Crystal record: PbSi9 (I-4m2)

PbSi9 was derived from SnSi9 (I-4m2; itself made from Si by substitution) by replacing Sn by Pb.

How was it computed?
We optimised the atoms and lattice with plane-wave PBEsol in VASP, keeping the symmetry. We then ran r2SCAN (VASP) on the result. For comparison we relaxed it with the machine-learned potential MACE-MPA-0.

Computing times, on virtual CPUs of a shared server
Method | k-points | One run
PBEsol (VASP) | 8×8×8 | 3.9 min on 1 CPU
r2SCAN (VASP) | 8×8×8 | 8.9 min on 2 CPUs
MACE-MPA-0 | n/a | under 1 s on 1 CPU
One run is the wall time to compute the 10-atom cell from scratch, at fixed geometry with those k-points, plus any analysis of its bands, orbitals and charges, which differs between methods.

The density of states is a broadened average over interpolated bands, and can be 20% or more from the value at the Fermi level itself. The orbitals' densities at the program's own Fermi level add up to more than the PBEsol density of states. Two such values in three are over 10% too low, and some by half. Spin-orbit coupling is left out of the properties listed below, though the crystal holds Pb.

Where are the atoms?
The crystal is tetragonal (I-4m2). Its primitive cell in POSCAR format:
PbSi9
1.0
0 -2.7776 -2.7776
0 2.7776 -2.7776
14.0064 0 -2.7776
Si Pb
9 1
Direct
0.0605 0.5605 0.8791
0.1071 0.1071 0.7857
0.4395 0.9395 0.1209
0.8451 0.3451 0.3098
0.8929 0.8929 0.2143
0.25 0.75 0.5
0.2976 0.2976 0.4049
0.6549 0.1549 0.6902
0.7024 0.7024 0.5951
0.5 0.5 0

What is known of its stability?
At 0 K, MACE-MPA-0 finds no imaginary vibration in a supercell of 40 atoms. In PBEsol it is unstable against its elements.

What does the calculation predict?
Band gap (eV): PBEsol gives 0.00, r2SCAN gives 0.18
Formation energy (eV/atom): PBEsol gives 0.135, MACE-MPA-0 gives 0.129
Volume per atom (Å³): PBEsol gives 21.61, MACE-MPA-0 gives 22.17
Bulk modulus (GPa): MACE-MPA-0 gives 73
Density of states at E_F (states/eV per atom): PBEsol gives 0.08

It has no band gap in PBEsol.